Relaxed structures: Mn2VS4

In Mn2VS4, every V atom was replaced by Nb or Ta. Each began in the structure of Mn2VS4, and the atoms and the lattice relaxed within its symmetry.

Mn2NbS4 (C2/m), spin-polarized, relaxed in r2SCAN (VASP) (doubtful):
{"group": "C2/m", "cell": {"a": 12.942, "b": 3.554, "c": 6.343, "beta": 118.09}, "sites": [["Mn", "4i", 0.2331, 0.5, 0.7093], ["Nb", "2a", 0, 0, 0], ["S", "4i", 0.1171, 0, 0.4362], ["S", "4i", 0.1304, 0.5, 0.9688]]}

Mn2TaS4 (C2/m), spin-polarized, relaxed in r2SCAN (VASP) (doubtful):
{"group": "C2/m", "cell": {"a": 12.926, "b": 3.561, "c": 6.358, "beta": 118.19}, "sites": [["Mn", "4i", 0.2315, 0.5, 0.707], ["S", "4i", 0.1156, 0, 0.4326], ["S", "4i", 0.1291, 0.5, 0.9691], ["Ta", "2a", 0, 0, 0]]}

Mn2NbS4 (C2/m), held on the lattice of Mn2VS4, spin-polarized, relaxed in PBEsol (Quantum ESPRESSO):
{"group": "C2/m", "cell": {"a": 11.981, "b": 3.209, "c": 5.846, "beta": 117.44}, "sites": [["Mn", "4i", 0.2424, 0.5, 0.71], ["Nb", "2a", 0, 0, 0], ["S", "4i", 0.1192, 0, 0.461], ["S", "4i", 0.144, 0.5, 0.9687]]}

Mn2NbS4 (C2/m), held on the lattice of Mn2VS4, spin-polarized, relaxed in r2SCAN (VASP) (doubtful):
{"group": "C2/m", "cell": {"a": 12.57, "b": 3.596, "c": 6.164, "beta": 116.99}, "sites": [["Mn", "4i", 0.2348, 0.5, 0.709], ["Nb", "2a", 0, 0, 0], ["S", "4i", 0.1156, 0, 0.4434], ["S", "4i", 0.1313, 0.5, 0.9691]]}
